Relaxed structures: BaLaCuO4

In BaLaCuO4, a fraction x of the Cu atoms was replaced by Ag. Every composition used one cell of 14 atoms with 2 of these sites, and the atoms and the lattice relaxed.

BaLaCuO4 (Fmm2), relaxed in r2SCAN (VASP):
{"group": "Fmm2", "cell": {"a": 5.508, "b": 5.509, "c": 12.956}, "sites": [["Ba", "4a", 0, 0, 0.9997], ["Cu", "4a", 0, 0, 0.3546], ["La", "4a", 0, 0, 0.7195], ["O", "4a", 0, 0, 0.1986], ["O", "4a", 0, 0, 0.5362], ["O", "8b", 0.25, 0.25, 0.346]]}

BaLaCuO4 (started in Fmm2), relaxed in PBEsol (VASP) (doubtful: it relaxed to a cell whose proportions differ from the given one's by over 8%):
{"group": "I4mm", "cell": {"a": 3.882, "c": 12.716}, "sites": [["Ba", "2a", 0, 0, 0.9995], ["Cu", "2a", 0, 0, 0.3568], ["La", "2a", 0, 0, 0.7197], ["O", "2a", 0, 0, 0.1984], ["O", "2a", 0, 0, 0.5339], ["O", "4b", 0, 0.5, 0.3462]]}

BaLaAgO4 (I4mm), relaxed in r2SCAN (VASP):
{"group": "I4mm", "cell": {"a": 4.087, "c": 13.007}, "sites": [["Ag", "2a", 0, 0, 0.3585], ["Ba", "2a", 0, 0, 0.0005], ["La", "2a", 0, 0, 0.7188], ["O", "2a", 0, 0, 0.1902], ["O", "2a", 0, 0, 0.5441], ["O", "4b", 0, 0.5, 0.3442]]}

BaLaAgO4 (I4mm), relaxed in PBEsol (VASP) (doubtful: it relaxed to a cell whose proportions differ from the given one's by over 8%):
{"group": "I4mm", "cell": {"a": 4.068, "c": 12.8}, "sites": [["Ag", "2a", 0, 0, 0.3594], ["Ba", "2a", 0, 0, 0.0002], ["La", "2a", 0, 0, 0.7195], ["O", "2a", 0, 0, 0.1904], ["O", "2a", 0, 0, 0.5428], ["O", "4b", 0, 0.5, 0.3442]]}
